Crystal record: LaFeGa3 (P63/mmc)

The starting structure is that of SmCrGe3 (P63/mmc), with Cr replaced by Fe, Ge replaced by Ga, and Sm replaced by La.

VASP relaxed the atoms and the lattice in PBE, with PBE PAW potentials (Fe_pv, Ga_d, La), a 520 eV cutoff, Gaussian smearing of 0.1 eV and 5×5×5 k-points along the computed cell's own vectors. The spins are collinear and spin–orbit coupling is left out, so no moment has an orbital part. An atom's moment is the part within a sphere round it, so the atoms' moments needn't add up to the cell's. In a test, such moments on V to Ni lay typically 0.2 to 0.4 μB from measured ordered moments. In a test, a search of spin orders like the one below ended with antiparallel spins for three in four known antiferromagnets, and with parallel ones for seven in eight ferromagnets.

Computing times, on virtual CPUs of a shared server
Method | k-points | Work | Runs | Total CPU time
PBE (VASP) | 5×5×5 | 1 cell of 10 atoms, relaxed | 6 | 6.3 h
A total includes any relaxation, mostly from another method's geometry, and further runs for band edges, spin states, other properties or references, whose cells and meshes can differ.

The PBE formation energy is against the pure elements, each relaxed by the same method, and has no fitted corrections. In a test on known compounds, such values lay typically 0.05 eV per atom from measured enthalpies, and over 0.18 in one case of ten. It doesn't show whether the crystal is stable against other compounds.

The crystal is hexagonal, P63/mmc (No. 194), with a = 6.340 Å, c = 5.512 Å. These and the sites are of the conventional cell, and the computed one has 10 atoms.

Element | Site | Position | Spin moment in PBE (μB)
Fe | 2a | 0, 0, 0 | 1.98
Ga | 6h | 0.1861, 0.3721, 1/4 | −0.02
La | 2d | 2/3, 1/3, 1/4 | 0.01

Property | Method and value
Net spin moment of the 10-atom cell | PBE gives 3.95 μB
Formation energy | PBE gives −0.451 eV/atom
Volume | PBE gives 19.19 Å³ per atom

In PBE the state given has parallel spins, and no gap or one of under 0.1 eV. Its spins started with sizes of 3 μB on Fe. The crystal was first relaxed from a start with parallel spins, and two other patterns of signs were then tried at that geometry. The first state is the one given. The nearest other had antiparallel spins that cancel, and lay 11 meV per atom of Fe above it. An order that wasn't tried may lie lower. The relaxation kept the symmetry of the atoms and their starting spins. Any distortions of under 0.02 Å were then averaged out.